Computed properties of LaNbSe4 (I41/a)

LaNbSe4 was modelled from LaNbO4 (I41/a) by replacing O by Se.

We optimised the atoms and lattice with plane-wave r2SCAN in our DFT code, keeping the symmetry. We then ran G0W0@PBEsol (VASP) on the result. For comparison we relaxed it with PBEsol (our DFT code).

Computing times, on virtual CPUs of a shared AMD EPYC server
Method | k-points | One run
r2SCAN (our DFT code) | 6×6×6 | 61 s on 2 CPUs
PBEsol (our DFT code) | 6×6×6 | 77 s on 1 CPU
TM (VASP) | 6×6×6 | not given
r2SCAN+D3(BJ) (our DFT code) | 6×6×6 | 72 s on 1 CPU
r2SCAN0 (VASP) | 3×3×3 | not given
HSE06 (our DFT code) | 3×3×3 | 80 s on 2 CPUs
G0W0@PBEsol (VASP) | 3×3×3 | not given
evGW@r2SCAN (VASP) | 2×2×2 | not given
One run is the wall time to compute the 12-atom cell from scratch, at fixed geometry with those k-points, plus any analysis of its bands, orbitals and charges, which differs between methods.

The G0W0@PBEsol gap is rough, as its basis and k-mesh aren't fully converged.

The crystal is tetragonal (I41/a). Its primitive cell in extended XYZ format, in Å:
12
Lattice="-3.3672 3.3672 7.6097 3.3672 -3.3672 7.6097 3.3672 3.3672 -7.6097" pbc="T T T"
Se 4.384 -1.784 5.073
Se -1.017 1.784 6.341
Se 1.784 1.017 8.878
Se 1.583 -1.017 2.536
Se 2.35 1.784 5.073
Se 4.384 1.583 -1.268
Se 1.583 2.35 1.268
Se 5.151 1.017 2.536
Nb 3.367 0 3.805
Nb 0 0 7.61
La 0 3.367 3.805
La 0 0 0

Property | Method and value
Band gap (eV) | r2SCAN gives 1.07, G0W0@PBEsol gives 1.66, PBEsol gives 0.73
Formation energy (eV/atom) | r2SCAN gives −1.331, PBEsol gives −1.062
Volume per atom (Å³) | r2SCAN gives 28.76, PBEsol gives 27.50
Harmonic-mean electron mass (m_e) | r2SCAN gives 1.492, PBEsol gives 1.499

In r2SCAN the gap is direct; the valence edge is mainly Se p; the conduction edge is mainly Nb d. evGW@r2SCAN tends to overestimate gaps. The self-consistent evGW@r2SCAN in the program VASP gives a band gap of 2.08 eV. r2SCAN0 typically makes a semiconductor's gap 0.7 eV too wide. The hybrid r2SCAN0 in the program VASP disagrees on the band gap, giving 2.40 eV.

At 0 K, r2SCAN finds no imaginary vibration at the zone centre, though PBEsol finds it unstable against strain.